Relaxed structures: Fe2CoPt

Films of Fe2CoPt with (010) faces were cut to different thicknesses. Each has the bulk's composition, and bare surfaces. Indices refer to the conventional cell of the ordered crystal (Immm). The in-plane lattice was held at the bulk's, and all atoms relaxed.

The (010) surface of Fe2CoPt (Immm), 4.3 Å film, spin-polarized, relaxed in PBE:
8
Lattice="2.8943 0 0 0 8.3363 0 0 0 15.1254" pbc="T T F"
Pt 1.447 4.168 6.302
Fe 0 1.969 6.531
Fe 0 6.367 6.531
Co 1.447 0 6.776
Co 0 4.168 8.349
Fe 1.447 2.199 8.595
Fe 1.447 6.137 8.595
Pt 0 0 8.823

The (010) surface of Fe2CoPt (Immm), 6.4 Å film, spin-polarized, relaxed in PBE:
12
Lattice="2.8943 0 0 0 8.3363 0 0 0 17.2508" pbc="T T F"
Co 1.447 0 6.518
Pt 1.447 4.168 6.524
Fe 0 1.973 6.555
Fe 0 6.363 6.555
Pt 0 0 8.625
Fe 1.447 2.176 8.625
Co 0 4.168 8.625
Fe 1.447 6.16 8.625
Co 1.447 0 10.733
Fe 0 1.973 10.696
Pt 1.447 4.168 10.727
Fe 0 6.363 10.696

The (010) surface of Fe2CoPt (Immm), 8.5 Å film, spin-polarized, relaxed in PBE:
16
Lattice="2.8943 0 0 0 8.3363 0 0 0 19.3763" pbc="T T F"
Pt 1.447 4.168 6.331
Fe 0 1.966 6.551
Fe 0 6.371 6.551
Co 1.447 0 6.684
Co 0 4.168 8.403
Fe 1.447 2.186 8.629
Fe 1.447 6.15 8.629
Pt 0 0 8.794
Pt 1.447 4.168 10.583
Fe 0 1.982 10.747
Fe 0 6.355 10.747
Co 1.447 0 10.974
Co 0 4.168 12.693
Fe 1.447 2.203 12.825
Fe 1.447 6.134 12.825
Pt 0 0 13.046
